Monoclinic Sb2Te3Se2 from first principles

This crystal was modelled from Sb2Te5 (C2/m) by replacing 40% of the Te by Se in an ordered pattern.

We optimised the atoms and lattice with plane-wave rev-vdW-DF2 in VASP, keeping the symmetry. For comparison we relaxed it with the hybrid HSE06+D3(BJ) (VASP) and the machine-learned potential SevenNet-l3i5+D3(BJ).

Computing times, on virtual CPUs of a shared Intel Xeon server
Method | k-points | One run
rev-vdW-DF2 (VASP) | 7×7×4 | 1.7 min on 1 CPU
r2SCAN+D3(BJ) (VASP) | 7×7×4 | 2.8 min on 2 CPUs
B1WC (VASP) | 4×4×2 | 2.9 min on 4 CPUs
HSE06+D3(BJ) (VASP) | 4×4×2 | 2.6 min on 12 CPUs
G0W0@r2SCAN (VASP) | 4×4×2 | 19 min on 16 CPUs
evGW@r2SCAN (VASP) | 3×3×2 | 24 min on 16 CPUs
SevenNet-l3i5+D3(BJ) | n/a | under 1 s on 1 CPU
One run is the wall time to compute the 7-atom cell from scratch, at fixed geometry with those k-points, plus any analysis of its bands, orbitals and charges, which differs between methods. Semilocal runs correct the energies, forces and stresses of HSE06+D3(BJ) (VASP) for a coarse k-mesh, and a single run's time leaves them out.

A machine-learned potential finds that this structure, once disturbed, distorts and gains at least 59 meV per atom. Relaxed with rev-vdW-DF2 (Quantum ESPRESSO) in place of rev-vdW-DF2 (VASP), this cell has proportions that differ by 2%, so its geometry is uncertain. Spin-orbit coupling is left out of the properties listed below, though the crystal holds Sb and Te. HSE06+D3(BJ) (VASP): In tests on layered crystals, this functional made a layer's own lattice about 1% too small, and put the layers about 3% too close. The HSE06+D3(BJ) k-mesh is coarse, which can put its gap about 0.1 eV off.

Method | Band gap (eV) | Formation energy (eV/atom) | Volume per atom (Å³) | Bulk modulus (GPa)
rev-vdW-DF2 | 0.14 | 0.002 | 32.91 | 14
HSE06+D3(BJ) | 0.44 | 0.039 | 30.52 | n/a
SevenNet-l3i5+D3(BJ) | n/a | −0.020 | 31.60 | n/a

In Quantum ESPRESSO, rev-vdW-DF2 gives a band gap of 0.31 eV and a volume per atom of 34.27 Å³. r2SCAN+D3(BJ) in the program VASP disagrees on the volume per atom, giving 35.56 Å³.

At 0 K, rev-vdW-DF2 finds no imaginary vibration at the zone centre, though SevenNet-l3i5+D3(BJ) finds a vibration that is very soft or unstable.

{"space_group": "Cm (No. 8)", "abc_angstrom": [14.339, 4.037, 8.63], "angles": [90, 112.72, 90], "sites": [["Sb", "2a", 0.3729, 0, 0.6786], ["Sb", "2a", 0.6207, 0, 0.3285], ["Se", "2a", 0.006, 0, 0.0089], ["Se", "2a", 0.1357, 0, 0.5468], ["Te", "2a", 0.8697, 0, 0.4396], ["Te", "2a", 0.3994, 0, 0.1264], ["Te", "2a", 0.5957, 0, 0.8712]]}